Computed properties of HgTl2PbBr4 (C2/m)

The starting structure is a calculated one from the Alexandria database (agm004770844).

How was it computed?
VASP relaxed the cell in r2SCAN, with PBE PAW potentials (Br, Hg, Tl_d, Pb_d), a 450 eV cutoff, Gaussian smearing of 0.02 eV. That geometry also served for the hybrid HSE06 (VASP). A copy was also relaxed with PBEsol (GPAW).

Computing times, on virtual CPUs of a shared Intel Xeon server
Method | k-points | One run
r2SCAN (VASP) | 6×6×3 | not given
r2SCAN (GPAW) | 6×6×3 | 15 min on 8 CPUs
PBEsol (GPAW) | 6×6×3 | 3.9 min on 2 CPUs
GLLB-SC (GPAW) | 6×6×3 | 3.7 min on 2 CPUs
MVS (VASP) | 6×6×3 | not given
DD-PBE0 (VASP) | 3×3×2 | not given
HSE06 (VASP) | 4×4×2 | not given
One run is the wall time to compute the 8-atom cell from scratch, at fixed geometry with those k-points, plus any analysis of its bands, orbitals and charges, which differs between methods. One run of DD-PBE0 (VASP) leaves out the run for its permittivity. Semilocal runs correct the energies, forces and stresses of HSE06 (VASP) for a coarse k-mesh, and a single run's time leaves them out.

Spin-orbit coupling is left out of the properties listed below, though the crystal holds Hg, Pb and Tl. The formation energy's elemental references include the Br2 molecule. The HSE06 k-mesh is coarse, which can put its gap about 0.05 eV off.

Where are the atoms?
The crystal is monoclinic (C2/m). Its primitive cell in extended XYZ format, in Å:
8
Lattice="-2.2653 -2.5256 6.4554 2.2653 -2.5256 6.4554 0 9.4544 -0.0217" pbc="T T T"
Br 0 2.31 1.936
Br 0 2.093 10.953
Br 0 -1.27 4.829
Br 0 5.673 8.06
Hg 0 2.202 6.445
Tl 0 5.652 2.489
Tl 0 -1.249 10.401
Pb 0 0 0

What does the calculation predict?
Property | Method and value
Band gap (eV) | r2SCAN gives 2.22, HSE06 gives 2.42, PBEsol gives 1.47
Formation energy (eV/atom) | r2SCAN gives −0.974, PBEsol gives −0.808
Volume per atom (Å³) | r2SCAN gives 34.53, PBEsol gives 32.25
Harmonic-mean electron mass (m_e) | r2SCAN gives 0.348, HSE06 gives 0.333, PBEsol gives 0.295

In r2SCAN the gap is indirect; the valence edge is mainly Hg s, Br p and Tl s; the conduction edge is mainly Tl p and Hg p. The machine-learned potential SevenNet-l3i5 disagrees on the volume per atom, giving 38.84 Å³. GLLB-SC in the program GPAW disagrees on the band gap, giving 3.42 eV.

What is known of its stability?
At 0 K, the machine-learned potential SevenNet-l3i5 finds a vibration that is very soft or unstable.